Relaxed structures: LiAs3O8

In LiAs3O8, every As atom was replaced by P, Sb or Bi. Each began in the structure of LiAs3O8, and the atoms and the lattice relaxed within its symmetry.

LiAs3O8 (C2/m), unstable to distortion according to a learned potential, relaxed in mBEEF (VASP) (doubtful: it relaxed to a cell whose proportions differ from the given one's by over 8%):
{"group": "C2/m", "cell": {"a": 8.05, "b": 5.259, "c": 7.175, "beta": 97.01}, "sites": [["As", "2c", 0, 0, 0.5], ["As", "4i", 0.1711, 0.5, 0.7141], ["Li", "2a", 0, 0, 0], ["O", "4i", 0.2218, 0, 0.4795], ["O", "4i", 0.2233, 0, 0.0787], ["O", "8j", 0.0354, 0.242, 0.6874]]}

LiP3O8 (C2/m), unstable to distortion according to a learned potential, relaxed in PBEsol (VASP):
{"group": "C2/m", "cell": {"a": 7.593, "b": 4.874, "c": 7.557, "beta": 98.31}, "sites": [["Li", "2a", 0, 0, 0], ["O", "4i", 0.2115, 0, 0.4631], ["O", "4i", 0.2265, 0, 0.1222], ["O", "8j", 0.0499, 0.2432, 0.663], ["P", "2c", 0, 0, 0.5], ["P", "4i", 0.1763, 0.5, 0.6939]]}

LiP3O8 (C2/m), unstable to distortion according to a learned potential, relaxed in mBEEF (VASP):
{"group": "C2/m", "cell": {"a": 7.626, "b": 4.829, "c": 7.699, "beta": 99.88}, "sites": [["Li", "2a", 0, 0, 0], ["O", "4i", 0.2045, 0, 0.456], ["O", "4i", 0.2189, 0, 0.128], ["O", "8j", 0.059, 0.2439, 0.658], ["P", "2c", 0, 0, 0.5], ["P", "4i", 0.1832, 0.5, 0.6917]]}

LiSb3O8 (C2/m), relaxed in PBEsol (VASP):
{"group": "C2/m", "cell": {"a": 8.72, "b": 5.617, "c": 6.476, "beta": 92.81}, "sites": [["Li", "2a", 0, 0, 0], ["O", "4i", 0.2254, 0, 0.9895], ["O", "4i", 0.2259, 0, 0.4866], ["O", "8j", 0.0144, 0.2442, 0.7255], ["Sb", "2c", 0, 0, 0.5], ["Sb", "4i", 0.1628, 0.5, 0.7623]]}

LiSb3O8 (C2/m), relaxed in mBEEF (VASP) (doubtful: it relaxed to a cell whose proportions differ from the given one's by over 8%):
{"group": "C2/m", "cell": {"a": 8.75, "b": 5.666, "c": 7.023, "beta": 95.87}, "sites": [["Li", "2a", 0, 0, 0], ["O", "4i", 0.2113, 0, 0.0329], ["O", "4i", 0.2218, 0, 0.4827], ["O", "8j", 0.0277, 0.2429, 0.7049], ["Sb", "2c", 0, 0, 0.5], ["Sb", "4i", 0.1697, 0.5, 0.7389]]}

LiBi3O8 (C2/m), unstable to distortion according to a learned potential, relaxed in PBEsol (VASP):
{"group": "C2/m", "cell": {"a": 9.679, "b": 5.47, "c": 6.241, "beta": 91.88}, "sites": [["Bi", "2c", 0, 0, 0.5], ["Bi", "4i", 0.1682, 0.5, 0.1922], ["Li", "2a", 0, 0, 0], ["O", "4i", 0.2146, 0, 0.062], ["O", "4i", 0.2159, 0, 0.529], ["O", "8j", 0.0092, 0.2533, 0.2428]]}

LiBi3O8 (C2/m), unstable to distortion according to a learned potential, relaxed in mBEEF (VASP):
{"group": "C2/m", "cell": {"a": 9.328, "b": 5.777, "c": 6.578, "beta": 91.69}, "sites": [["Bi", "2c", 0, 0, 0.5], ["Bi", "4i", 0.1662, 0.5, 0.7757], ["Li", "2a", 0, 0, 0], ["O", "4i", 0.2113, 0, 0.9801], ["O", "4i", 0.2226, 0, 0.4854], ["O", "8j", 0.0137, 0.2461, 0.739]]}

LiP3O8 (C2/m), held on the lattice of LiAs3O8, relaxed in r2SCAN (VASP):
{"group": "C2/m", "cell": {"a": 7.901, "b": 5.285, "c": 6.635, "beta": 93.61}, "sites": [["Li", "2a", 0, 0, 0], ["O", "4i", 0.2045, 0, 0.453], ["O", "4i", 0.2469, 0.5, 0.9183], ["O", "8j", 0.047, 0.2495, 0.6812], ["P", "2c", 0, 0, 0.5], ["P", "4i", 0.1627, 0.5, 0.715]]}

LiP3O8 (C2/m), held on the lattice of LiAs3O8, relaxed in PBEsol (VASP):
{"group": "C2/m", "cell": {"a": 7.975, "b": 5.299, "c": 6.822, "beta": 94.56}, "sites": [["Li", "2a", 0, 0, 0], ["O", "4i", 0.2036, 0, 0.4541], ["O", "4i", 0.2486, 0, 0.0898], ["O", "8j", 0.0497, 0.2489, 0.677], ["P", "2c", 0, 0, 0.5], ["P", "4i", 0.1658, 0.5, 0.7097]]}

LiP3O8 (C2/m), held on the lattice of LiAs3O8, relaxed in mBEEF (VASP) (doubtful: it relaxed to a cell whose proportions differ from the given one's by over 8%):
{"group": "C2/m", "cell": {"a": 8.051, "b": 5.258, "c": 7.178, "beta": 97.03}, "sites": [["Li", "2a", 0, 0, 0], ["O", "4i", 0.1937, 0, 0.4461], ["O", "4i", 0.2341, 0, 0.1079], ["O", "8j", 0.0628, 0.2514, 0.6661], ["P", "2c", 0, 0, 0.5], ["P", "4i", 0.177, 0.5, 0.7013]]}
